Relaxed structures: CuTiGe

One point defect at a time was put into CuTiGe: Cu vacancy; Cu-on-Ge antisite. The perfect cell has 36 atoms. Its lattice was held, and the atoms relaxed.

A neutral Cu vacancy in CuTiGe (P63mc), 36-atom cell, relaxed in r2SCAN:
{"group": "P31m", "cell": {"a": 7.085, "c": 11.87}, "sites": [["Cu", "1a", 0, 0, 0.3947], ["Cu", "2b", "1/3", "2/3", 0.3979], ["Cu", "2b", "1/3", "2/3", 0.8964], ["Cu", "3c", 0, 0.3299, 0.6491], ["Cu", "3c", 0, 0.3359, 0.145], ["Ge", "1a", 0, 0, 0.1204], ["Ge", "1a", 0, 0, 0.6136], ["Ge", "2b", "1/3", "2/3", 0.1096], ["Ge", "2b", "1/3", "2/3", 0.6174], ["Ge", "3c", 0, 0.3209, 0.8674], ["Ge", "3c", 0, 0.3341, 0.3652], ["Ti", "3c", 0, 0.6633, 0.7505], ["Ti", "3c", 0, 0.6656, 0.4982], ["Ti", "3c", 0, 0.6665, 0.2484], ["Ti", "3c", 0, 0.6883, 0.9942]]}

A neutral Cu vacancy in CuTiGe (P63mc), 36-atom cell, relaxed in PBEsol:
{"group": "P31m", "cell": {"a": 7.054, "c": 11.741}, "sites": [["Cu", "1a", 0, 0, 0.3931], ["Cu", "2b", "1/3", "2/3", 0.3955], ["Cu", "2b", "1/3", "2/3", 0.8936], ["Cu", "3c", 0, 0.3302, 0.6469], ["Cu", "3c", 0, 0.3354, 0.142], ["Ge", "1a", 0, 0, 0.1209], ["Ge", "1a", 0, 0, 0.6151], ["Ge", "2b", "1/3", "2/3", 0.1111], ["Ge", "2b", "1/3", "2/3", 0.6187], ["Ge", "3c", 0, 0.3177, 0.8688], ["Ge", "3c", 0, 0.3338, 0.3661], ["Ti", "3c", 0, 0.6629, 0.7513], ["Ti", "3c", 0, 0.6654, 0.4993], ["Ti", "3c", 0, 0.6662, 0.2492], ["Ti", "3c", 0, 0.6844, 0.9959]]}

A neutral Cu-on-Ge antisite in CuTiGe (P63mc), 36-atom cell, relaxed in r2SCAN:
{"group": "P31m", "cell": {"a": 7.085, "c": 11.87}, "sites": [["Cu", "1a", 0, 0, 0.3944], ["Cu", "1a", 0, 0, 0.6115], ["Cu", "1a", 0, 0, 0.8932], ["Cu", "2b", "1/3", "2/3", 0.4004], ["Cu", "2b", "1/3", "2/3", 0.8965], ["Cu", "3c", 0, 0.333, 0.6461], ["Cu", "3c", 0, 0.3332, 0.1474], ["Ge", "1a", 0, 0, 0.1147], ["Ge", "2b", "1/3", "2/3", 0.114], ["Ge", "2b", "1/3", "2/3", 0.6153], ["Ge", "3c", 0, 0.3331, 0.3664], ["Ge", "3c", 0, 0.3339, 0.8626], ["Ti", "3c", 0, 0.6657, 0.2484], ["Ti", "3c", 0, 0.6683, 0.9979], ["Ti", "3c", 0, 0.6704, 0.7459], ["Ti", "3c", 0, 0.6753, 0.5023]]}

A neutral Cu-on-Ge antisite in CuTiGe (P63mc), 36-atom cell, relaxed in PBEsol:
{"group": "P31m", "cell": {"a": 7.054, "c": 11.741}, "sites": [["Cu", "1a", 0, 0, 0.3932], ["Cu", "1a", 0, 0, 0.6124], ["Cu", "1a", 0, 0, 0.8916], ["Cu", "2b", "1/3", "2/3", 0.3983], ["Cu", "2b", "1/3", "2/3", 0.8944], ["Cu", "3c", 0, 0.3329, 0.6445], ["Cu", "3c", 0, 0.3331, 0.1456], ["Ge", "1a", 0, 0, 0.1158], ["Ge", "2b", "1/3", "2/3", 0.115], ["Ge", "2b", "1/3", "2/3", 0.6164], ["Ge", "3c", 0, 0.333, 0.3675], ["Ge", "3c", 0, 0.334, 0.8637], ["Ti", "3c", 0, 0.6656, 0.2494], ["Ti", "3c", 0, 0.6683, 0.9987], ["Ti", "3c", 0, 0.6706, 0.7466], ["Ti", "3c", 0, 0.6743, 0.5029]]}
